Relaxed structures: TiSe

In TiSe, one Ti atom in 18 was replaced by V, Cd or W. All runs used one cell of 36 atoms, in which the atoms and the lattice relaxed.

TiSe (P63/mmc), relaxed in SOGGA11 (VASP):
{"group": "P6_3/mmc", "cell": {"a": 3.439, "c": 6.808}, "sites": [["Se", "2d", "1/3", "2/3", 0.75], ["Ti", "2a", 0, 0, 0]]}

TiSe (P63/mmc), relaxed in r2SCAN+SOC (our DFT code):
{"group": "P6_3/mmc", "cell": {"a": 3.426, "c": 6.749}, "sites": [["Se", "2d", "1/3", "2/3", 0.75], ["Ti", "2a", 0, 0, 0]]}

V substituting for Ti in TiSe (P63/mmc), 1 in 18, relaxed in r2SCAN (our DFT code):
{"group": "R-3m", "cell": {"a": 10.279, "c": 20.149}, "sites": [["Se", "18h", 0.1102, 0.2205, 0.9179], ["Se", "18h", 0.1107, 0.5553, 0.2495], ["Se", "18h", 0.1108, 0.2216, 0.2499], ["Ti", "3b", 0, 0, 0.5], ["Ti", "6c", 0, 0, 0.1661], ["Ti", "6c", 0, 0, 0.334], ["Ti", "18f", 0, 0.334, 0], ["Ti", "18g", 0, 0.3372, 0.5], ["V", "3a", 0, 0, 0]]}

V substituting for Ti in TiSe (P63/mmc), 1 in 18, relaxed in PBEsol (our DFT code):
{"group": "R-3m", "cell": {"a": 10.062, "c": 20.196}, "sites": [["Se", "18h", 0.1101, 0.2202, 0.9175], ["Se", "18h", 0.1109, 0.5554, 0.2498], ["Se", "18h", 0.111, 0.2221, 0.2501], ["Ti", "3b", 0, 0, 0.5], ["Ti", "6c", 0, 0, 0.1665], ["Ti", "6c", 0, 0, 0.3338], ["Ti", "18f", 0, 0.3329, 0], ["Ti", "18g", 0, 0.3354, 0.5], ["V", "3a", 0, 0, 0]]}

V substituting for Ti in TiSe (P63/mmc), 1 in 18, relaxed in SOGGA11 (VASP):
{"group": "R-3m", "cell": {"a": 10.31, "c": 20.357}, "sites": [["Se", "18h", 0.1102, 0.2203, 0.9174], ["Se", "18h", 0.111, 0.5555, 0.2498], ["Se", "18h", 0.1111, 0.2221, 0.2501], ["Ti", "3b", 0, 0, 0.5], ["Ti", "6c", 0, 0, 0.1664], ["Ti", "6c", 0, 0, 0.3337], ["Ti", "18f", 0, 0.3328, 0], ["Ti", "18g", 0, 0.3349, 0.5], ["V", "3a", 0, 0, 0]]}

V substituting for Ti in TiSe (P63/mmc), 1 in 18, relaxed in r2SCAN+SOC (our DFT code):
{"group": "R-3m", "cell": {"a": 10.275, "c": 20.158}, "sites": [["Se", "18h", 0.1103, 0.2205, 0.9179], ["Se", "18h", 0.1107, 0.5553, 0.2495], ["Se", "18h", 0.1108, 0.2216, 0.2499], ["Ti", "3b", 0, 0, 0.5], ["Ti", "6c", 0, 0, 0.1661], ["Ti", "6c", 0, 0, 0.334], ["Ti", "18f", 0, 0.3341, 0], ["Ti", "18g", 0, 0.3373, 0.5], ["V", "3a", 0, 0, 0]]}

V substituting for Ti in TiSe (P63/mmc), 1 in 18, relaxed in HSE06 (our DFT code):
{"group": "R-3m", "cell": {"a": 10.106, "c": 20.245}, "sites": [["Se", "18h", 0.1102, 0.2204, 0.9175], ["Se", "18h", 0.1108, 0.5554, 0.2497], ["Se", "18h", 0.111, 0.222, 0.2501], ["Ti", "3b", 0, 0, 0.5], ["Ti", "6c", 0, 0, 0.1663], ["Ti", "6c", 0, 0, 0.3339], ["Ti", "18f", 0, 0.3332, 0], ["Ti", "18g", 0, 0.3364, 0.5], ["V", "3a", 0, 0, 0]]}

Cd substituting for Ti in TiSe (P63/mmc), 1 in 18, relaxed in r2SCAN (our DFT code):
{"group": "R-3m", "cell": {"a": 10.52, "c": 19.956}, "sites": [["Cd", "3a", 0, 0, 0], ["Se", "18h", 0.0953, 0.5477, 0.5842], ["Se", "18h", 0.1086, 0.2172, 0.2448], ["Se", "18h", 0.1094, 0.2188, 0.5844], ["Ti", "3b", 0, 0, 0.5], ["Ti", "6c", 0, 0, 0.1589], ["Ti", "6c", 0, 0, 0.3307], ["Ti", "18f", 0, 0.3605, 0], ["Ti", "18g", 0, 0.3313, 0.5]]}

Cd substituting for Ti in TiSe (P63/mmc), 1 in 18, relaxed in PBEsol (our DFT code):
{"group": "R-3m", "cell": {"a": 10.186, "c": 20.271}, "sites": [["Cd", "3a", 0, 0, 0], ["Se", "18h", 0.1016, 0.5508, 0.5793], ["Se", "18h", 0.1099, 0.2198, 0.5852], ["Se", "18h", 0.1103, 0.5552, 0.9155], ["Ti", "3b", 0, 0, 0.5], ["Ti", "6c", 0, 0, 0.1656], ["Ti", "6c", 0, 0, 0.3311], ["Ti", "18f", 0, 0.3405, 0], ["Ti", "18g", 0, 0.3254, 0.5]]}

Cd substituting for Ti in TiSe (P63/mmc), 1 in 18, relaxed in SOGGA11 (VASP):
{"group": "R-3m", "cell": {"a": 10.427, "c": 20.411}, "sites": [["Cd", "3a", 0, 0, 0], ["Se", "18h", 0.1011, 0.5505, 0.5801], ["Se", "18h", 0.11, 0.22, 0.5847], ["Se", "18h", 0.1108, 0.5554, 0.9155], ["Ti", "3b", 0, 0, 0.5], ["Ti", "6c", 0, 0, 0.1653], ["Ti", "6c", 0, 0, 0.3314], ["Ti", "18f", 0, 0.3399, 0], ["Ti", "18g", 0, 0.3277, 0.5]]}

Cd substituting for Ti in TiSe (P63/mmc), 1 in 18, relaxed in r2SCAN+SOC (our DFT code):
{"group": "R-3m", "cell": {"a": 10.515, "c": 19.964}, "sites": [["Cd", "3a", 0, 0, 0], ["Se", "18h", 0.0953, 0.5477, 0.5843], ["Se", "18h", 0.1086, 0.2171, 0.2448], ["Se", "18h", 0.1094, 0.2188, 0.5843], ["Ti", "3b", 0, 0, 0.5], ["Ti", "6c", 0, 0, 0.1589], ["Ti", "6c", 0, 0, 0.3307], ["Ti", "18f", 0, 0.3605, 0], ["Ti", "18g", 0, 0.3315, 0.5]]}

Cd substituting for Ti in TiSe (P63/mmc), 1 in 18, relaxed in HSE06 (our DFT code):
{"group": "R-3m", "cell": {"a": 10.339, "c": 20.138}, "sites": [["Cd", "3a", 0, 0, 0], ["Se", "18h", 0.095, 0.5475, 0.583], ["Se", "18h", 0.1089, 0.2177, 0.2448], ["Se", "18h", 0.109, 0.218, 0.5852], ["Ti", "3b", 0, 0, 0.5], ["Ti", "6c", 0, 0, 0.1595], ["Ti", "6c", 0, 0, 0.3295], ["Ti", "18f", 0, 0.3623, 0], ["Ti", "18g", 0, 0.3259, 0.5]]}

W substituting for Ti in TiSe (P63/mmc), 1 in 18, relaxed in r2SCAN (our DFT code):
{"group": "R-3m", "cell": {"a": 10.265, "c": 20.221}, "sites": [["Se", "18h", 0.1095, 0.5547, 0.9179], ["Se", "18h", 0.1107, 0.2213, 0.9148], ["Se", "18h", 0.111, 0.222, 0.5838], ["Ti", "3b", 0, 0, 0.5], ["Ti", "6c", 0, 0, 0.1682], ["Ti", "6c", 0, 0, 0.3336], ["Ti", "18f", 0, 0.3256, 0], ["Ti", "18g", 0, 0.3313, 0.5], ["W", "3a", 0, 0, 0]]}

W substituting for Ti in TiSe (P63/mmc), 1 in 18, relaxed in PBEsol (our DFT code):
{"group": "R-3m", "cell": {"a": 10.06, "c": 20.25}, "sites": [["Se", "18h", 0.1097, 0.5549, 0.9175], ["Se", "18h", 0.1109, 0.2218, 0.5837], ["Se", "18h", 0.1111, 0.2222, 0.9153], ["Ti", "3b", 0, 0, 0.5], ["Ti", "6c", 0, 0, 0.1678], ["Ti", "6c", 0, 0, 0.3334], ["Ti", "18f", 0, 0.3281, 0], ["Ti", "18g", 0, 0.332, 0.5], ["W", "3a", 0, 0, 0]]}

W substituting for Ti in TiSe (P63/mmc), 1 in 18, relaxed in SOGGA11 (VASP):
{"group": "R-3m", "cell": {"a": 10.301, "c": 20.402}, "sites": [["Se", "18h", 0.1102, 0.5551, 0.9172], ["Se", "18h", 0.1107, 0.2214, 0.916], ["Se", "18h", 0.111, 0.222, 0.5835], ["Ti", "3b", 0, 0, 0.5], ["Ti", "6c", 0, 0, 0.1674], ["Ti", "6c", 0, 0, 0.3337], ["Ti", "18f", 0, 0.3298, 0], ["Ti", "18g", 0, 0.3333, 0.5], ["W", "3a", 0, 0, 0]]}

W substituting for Ti in TiSe (P63/mmc), 1 in 18, relaxed in r2SCAN+SOC (our DFT code):
{"group": "R-3m", "cell": {"a": 10.264, "c": 20.224}, "sites": [["Se", "18h", 0.1095, 0.5548, 0.9178], ["Se", "18h", 0.1107, 0.2214, 0.9148], ["Se", "18h", 0.111, 0.2219, 0.5839], ["Ti", "3b", 0, 0, 0.5], ["Ti", "6c", 0, 0, 0.1681], ["Ti", "6c", 0, 0, 0.3335], ["Ti", "18f", 0, 0.3259, 0], ["Ti", "18g", 0, 0.3313, 0.5], ["W", "3a", 0, 0, 0]]}

W substituting for Ti in TiSe (P63/mmc), 1 in 18, relaxed in HSE06 (our DFT code):
{"group": "R-3m", "cell": {"a": 10.101, "c": 20.293}, "sites": [["Se", "18h", 0.1096, 0.5548, 0.9177], ["Se", "18h", 0.1109, 0.2219, 0.5839], ["Se", "18h", 0.111, 0.2219, 0.9151], ["Ti", "3b", 0, 0, 0.5], ["Ti", "6c", 0, 0, 0.1679], ["Ti", "6c", 0, 0, 0.3336], ["Ti", "18f", 0, 0.3267, 0], ["Ti", "18g", 0, 0.3313, 0.5], ["W", "3a", 0, 0, 0]]}
